Relaxed structures: LaYZn2In2

In LaYZn2In2, every Zn atom was replaced by Al or Ga. Each began in the structure of LaYZn2In2, and the atoms and the lattice relaxed within its symmetry.

LaYZn2In2 (P-3m1), relaxed in PBEsol:
{"group": "P-3m1", "cell": {"a": 4.633, "c": 7.55}, "sites": [["In", "2d", "1/3", "2/3", 0.7317], ["La", "1a", 0, 0, 0], ["Y", "1b", 0, 0, 0.5], ["Zn", "2d", "1/3", "2/3", 0.289]]}

LaYAl2In2 (P-3m1), relaxed in r2SCAN:
{"group": "P-3m1", "cell": {"a": 4.733, "c": 7.626}, "sites": [["Al", "2d", "1/3", "2/3", 0.2659], ["In", "2d", "1/3", "2/3", 0.7313], ["La", "1a", 0, 0, 0], ["Y", "1b", 0, 0, 0.5]]}

LaYAl2In2 (P-3m1), held on the lattice of LaYZn2In2, relaxed in PBEsol:
{"group": "P-3m1", "cell": {"a": 4.633, "c": 7.55}, "sites": [["Al", "2d", "1/3", "2/3", 0.2623], ["In", "2d", "1/3", "2/3", 0.7311], ["La", "1a", 0, 0, 0], ["Y", "1b", 0, 0, 0.5]]}

LaYAl2In2 (P-3m1), held on the lattice of LaYZn2In2, relaxed in r2SCAN:
{"group": "P-3m1", "cell": {"a": 4.663, "c": 7.746}, "sites": [["Al", "2d", "1/3", "2/3", 0.265], ["In", "2d", "1/3", "2/3", 0.7314], ["La", "1a", 0, 0, 0], ["Y", "1b", 0, 0, 0.5]]}
